In3As2Sb (P-3m1)

The starting structure is that of InAs (Fm-3m), with 1/3 of the As replaced by Sb in one ordered arrangement.

Structure relaxed by r2SCAN in the program VASP. Also run on that structure: the hybrid HSE06 (VASP). Relaxed separately: PBEsol (VASP) and the machine-learned potential PET-OMat-S.

Computing times, on virtual CPUs of a shared AMD EPYC server
Method | k-points | One run
r2SCAN (VASP) | 11×11×4 | not given
r2SCAN (GPAW) | 11×11×4 | 3.6 min on 8 CPUs
PBEsol (VASP) | 11×11×4 | not given
r2SCAN+D3(BJ) (VASP) | 11×11×4 | not given
MS-B86bl (VASP) | 11×11×4 | not given
HSE06 (VASP) | 10×10×4 | not given
PET-OMat-S | n/a | under 1 s on 1 CPU
One run is the wall time to compute the 6-atom cell from scratch, at fixed geometry with those k-points, plus any analysis of its bands, orbitals and charges, which differs between methods. HSE06 (VASP) takes its exact exchange from every second k-point along each axis.

HSE06 tends to make a metal's bands too wide and its moments too large, so a GGA is often nearer to measurement. The density of states is a broadened average over interpolated bands, and can be 20% or more from the value at the Fermi level itself. The k-mesh alone can make changes of about 3% in the density of states, so its trend here is hardly resolved.

Property | r2SCAN | HSE06 | PBEsol | PET-OMat-S
Formation energy (eV/atom) | −0.122 | n/a | −0.043 | −0.016
Volume per atom (Å³) | 24.75 | n/a | 24.23 | 25.45
Bulk modulus (GPa) | n/a | n/a | n/a | 52
Density of states at E_F (states/eV per atom) | 0.44 | 0.35 | 0.48 | n/a

It has no band gap in r2SCAN, and the states at the Fermi level are mainly As p and Sb p. It has none in HSE06 either.

At 0 K, PET-OMat-S finds no imaginary vibration in a supercell of 24 atoms.

The crystal is trigonal, P-3m1 (No. 164), with a = 4.064 Å, c = 10.381 Å. Its sites are As 2d (1/3, 2/3, 0.1602); In 2d (2/3, 1/3, 0.3075), 1a (0, 0, 0); Sb 1b (0, 0, 1/2).